Tetragonal RhLi2Ga from first principles

This crystal was modelled from RhCu2Ga (P4/mmm) by replacing Cu by Li.

Method
r2SCAN: meta-GGA DFT (our DFT code), gave the structure
PBEsol: plane-wave DFT (our DFT code), relaxed for itself

Computing times, on virtual CPUs of a shared AMD EPYC server
Method | k-points | One run
r2SCAN (our DFT code) | 11×11×10 | 30 s on 1 CPU
PBEsol (our DFT code) | 11×11×10 | 24 s on 1 CPU
SCAN (GPAW) | 11×11×10 | not given
HSE06 (our DFT code) | 9×9×8 | 37 s on 2 CPUs
RPA@r2SCAN (VASP) | n/a | not given
PBEsol+DMFT (w2dynamics) | 16×16×14 | not given
One run is the wall time to compute the 4-atom cell from scratch, at fixed geometry with those k-points, plus any analysis of its bands, orbitals and charges, which differs between methods. The RPA's time for a cell covers about twenty starts of its program, on the primitive cell and several k-meshes, which count as one run. DMFT's k-points and times are for primitive cells, which can have fewer atoms, and one run covers its bands and all the iterations of its loop.

A machine-learned potential finds that this structure, once disturbed, distorts and gains at least 34 meV per atom. The plasma energy is the unscreened one, from the bands' slopes on the Fermi surface, which was sampled on a fine grid of its own, and not on the k-mesh. It is not the plasmon's energy, which is shifted by transitions between bands. Among metals that have been measured, Drude fits to optical data mostly come within 10% of such values for simple and noble metals. They are up to about 40% lower for transition metals and their compounds, and lower still for strongly correlated ones. The mean over directions is a root mean square. The product ρλ of resistivity and mean free path follows from the Fermi surface alone, which was sampled on a fine grid of its own, and not on the k-mesh. It assumes one mean free path λ for all electrons, and gives neither ρ nor λ by itself. The smaller it is, the less resistivity a thin film's or wire's surfaces add. As a guide to real films it is rough: among metals that have been measured, fits to resistivity against thickness match it for some, and are larger for most, at times tenfold. The mean over directions is a harmonic one.

Properties
Property | Method and value
Formation energy (eV/atom) | r2SCAN gives −0.418, PBEsol gives −0.391
Volume per atom (Å³) | r2SCAN gives 13.53, PBEsol gives 13.34
Drude plasma energy (mean over directions), in eV | r2SCAN gives 5.58, PBEsol gives 5.45
Resistivity times mean free path, ρλ (mean over directions), in 10⁻¹⁶ Ω m² | r2SCAN gives 11.2, PBEsol gives 11.2

It has no band gap in r2SCAN. It has none in HSE06 either. Dynamical mean-field theory (PBEsol+DMFT in w2dynamics; U = 4.5 eV and J = 0.67 eV on Rh d) describes the paramagnet at 600 K. Such results depend on U and J. The paramagnet is a Fermi liquid. It has a mass enhancement of 1.1 and no large unscreened d moment.

Experiment
A sample of this composition has been made, with a cell that fits F-43m (quoted by Czybulka et al., 1990).

Stability
At 0 K, PBEsol finds it unstable against strain. The RPA's numerical error is about 5 meV per atom in a crystal with a clear gap and 15 in one without, or at times three times that, so it doesn't resolve smaller differences. In RPA@r2SCAN (VASP), at the r2SCAN geometry, this crystal's formation energy from the elements is −0.384 eV/atom.

Structure
Tetragonal, P4/mmm (No. 123), with a = 3.584 Å, c = 4.213 Å
Li 2e (0, 1/2, 1/2)
Ga 1c (1/2, 1/2, 0)
Rh 1a (0, 0, 0)